Computed properties of Ga4In3P5As2 (R3m)

Ga4In3P5As2 was derived from Ga4Al3P5As2 (R3m; itself made from GaP by substitution) by replacing Al by In.

Method
We optimised the atoms and lattice with plane-wave r2SCAN in VASP, keeping the symmetry. For comparison we relaxed it with PBEsol (VASP) and the machine-learned potential MACE-MPA-0.

Computing times, on virtual CPUs of a shared Intel Xeon server
Method | k-points | One run
r2SCAN (VASP) | 8×8×8 | 2.9 min on 16 CPUs
PBEsol (VASP) | 8×8×8 | 2.5 min on 8 CPUs
MACE-MPA-0 | n/a | under 1 s on 1 CPU
One run is the wall time to compute the 14-atom cell from scratch, at fixed geometry with those k-points, plus any analysis of its bands, orbitals and charges, which differs between methods.

The formation energy's elemental references include orthorhombic P.

Structure
The crystal is trigonal (R3m). Its primitive cell in POSCAR format:
Ga4In3P5As2
1.0
-4.0308 0 0
2.0154 -3.4908 0
2.0154 1.1636 23.1675
In P Ga As
3 5 4 2
Direct
0.5706 0.2853 0.8559
0.7102 0.8551 0.5653
0.4322 0.7161 0.1483
0.0704 0.5352 0.6056
0.6367 0.8183 0.455
0.2144 0.1072 0.3215
0.7925 0.3962 0.1887
0.3587 0.6793 0.038
0.0046 0.0023 0.0068
0.1381 0.569 0.7071
0.2824 0.1412 0.4236
0.8602 0.4301 0.2903
0.9343 0.9672 0.9015
0.4949 0.2474 0.7423

Properties
Property | r2SCAN | PBEsol | MACE-MPA-0
Band gap (eV) | 0.59 | 0.16 | n/a
Formation energy (eV/atom) | −0.403 | −0.262 | −0.294
Volume per atom (Å³) | 23.28 | 23.07 | 24.23
Bulk modulus (GPa) | n/a | n/a | 66
Harmonic-mean electron mass (m_e) | 0.080 | n/a | n/a
Harmonic-mean hole mass (m_e) | 0.22 | n/a | n/a

In r2SCAN the gap is direct; the valence edge is mainly As p; the conduction edge is mainly Ga s and P s.

Stability
At 0 K, MACE-MPA-0 finds no imaginary vibration in a supercell of 56 atoms.